Trigonal TaNb6WC4 from first principles

TaNb6WC4 was built from TaNb6MoC4 (P3m1; itself made from Nb2C by substitution) by replacing Mo by W.

We optimised the atoms and lattice with plane-wave r2SCAN in our DFT code, keeping the symmetry. For comparison we relaxed it with the hybrid HSE06 (our DFT code), PBEsol (our DFT code) and the machine-learned potential PET-OMAD-S.

Computing times, on virtual CPUs of a shared AMD EPYC server
Method | k-points | One run
r2SCAN (our DFT code) | 12×12×2 | 69 s on 1 CPU
r2SCAN (VASP) | 12×12×2 | not given
PBEsol (our DFT code) | 12×12×2 | 39 s on 1 CPU
OFR2 (VASP) | 12×12×2 | not given
r2SCAN+SOC (our DFT code) | 12×12×2 | 84 s on 2 CPUs
HSE06 (our DFT code) | 11×11×2 | 58 s on 6 CPUs
PET-OMAD-S | n/a | under 1 s on 1 CPU
One run is the wall time to compute the 12-atom cell from scratch, at fixed geometry with those k-points, plus any analysis of its bands, orbitals and charges, which differs between methods.

The formation energy's elemental references include diamond-cubic C. HSE06 tends to make a metal's bands too wide and its moments too large, so a GGA is often nearer to measurement. The density of states is a broadened average over interpolated bands, and can be 20% or more from the value at the Fermi level itself.

The crystal is trigonal (P3m1). Its primitive cell in fractional coordinates:
a, b, c = 3.122, 3.122, 19.701 Å; α, β, γ = 90°, 90°, 120°
C 0.3333 0.6667 0.0012
C 0.3333 0.6667 0.2551
C 0.3333 0.6667 0.4947
C 0.3333 0.6667 0.7477
Nb 0 0 0.1912
Nb 0.6667 0.3333 0.0646
Nb 0 0 0.6843
Nb 0.6667 0.3333 0.558
Nb 0 0 0.9378
Nb 0.6667 0.3333 0.811
W 0 0 0.4367
Ta 0.6667 0.3333 0.3177

At 0 K, PET-OMAD-S finds no imaginary vibration in a supercell of 48 atoms.

Method | Formation energy (eV/atom) | Volume per atom (Å³) | Bulk modulus (GPa) | Density of states within 0.4 eV of E_F (states/eV per atom)
r2SCAN | −0.570 | 13.85 | n/a | 0.38
HSE06 | −0.614 | 13.67 | n/a | 0.28
PBEsol | −0.519 | 13.59 | n/a | 0.45
PET-OMAD-S | −0.502 | 13.59 | 205 | n/a

It has no band gap in r2SCAN, and the states at the Fermi level are mainly Nb d. It has none in HSE06 either.